Crystal record: AgAuPd2In8 (P422)

This crystal was built from AgCuIn4 (I422; itself made from AgIn2 by substitution) by replacing 50% of the Ag by Au in an ordered pattern, then replacing Cu by Pd.

VASP relaxed the cell in PBEsol, with PBE PAW potentials (Pd, Ag, In_d, Au), a 500 eV cutoff, Gaussian smearing of 0.1 eV. A copy was also relaxed with the machine-learned potential PET-OMat-S.

Computing times, on virtual CPUs of a shared server
Method | k-points | One run
PBEsol (VASP) | 6×5×5 | 2 min on 6 CPUs
r2SCAN (VASP) | 6×5×5 | 4.5 min on 8 CPUs
PET-OMat-S | n/a | under 1 s on 1 CPU
One run is the wall time to compute the 12-atom cell from scratch, at fixed geometry with those k-points, plus any analysis of its bands, orbitals and charges, which differs between methods.

The density of states is a broadened average over interpolated bands, and can be 20% or more from the value at the Fermi level itself.

The crystal is tetragonal (P422). Its primitive cell in extended XYZ format, in Å:
12
Lattice="0 0 5.608 -6.6644 0 0 0 -6.6644 0" pbc="T T T"
Pd 0 0 2.804
Pd -3.332 -3.332 0
Au 0 0 0
Ag -3.332 -3.332 2.804
In -2.284 -1.05 1.394
In -5.614 -4.381 4.214
In -5.614 -2.284 1.394
In -2.284 -5.614 4.214
In -1.05 -4.381 1.394
In -4.381 -1.05 4.214
In -4.381 -5.614 1.394
In -1.05 -2.284 4.214

Method | Formation energy (eV/atom) | Volume per atom (Å³) | Bulk modulus (GPa) | Density of states within 0.4 eV of E_F (states/eV per atom)
PBEsol | −0.266 | 20.76 | n/a | 0.37
PET-OMat-S | −0.226 | 22.12 | 58 | n/a

It has no band gap in PBEsol. With 8×6×6 k-points in place of 6×5×5, PBEsol gives a density of states within 0.4 eV of E_F of 0.40 states/eV per atom.

At 0 K, PET-OMat-S finds no imaginary vibration at the zone centre.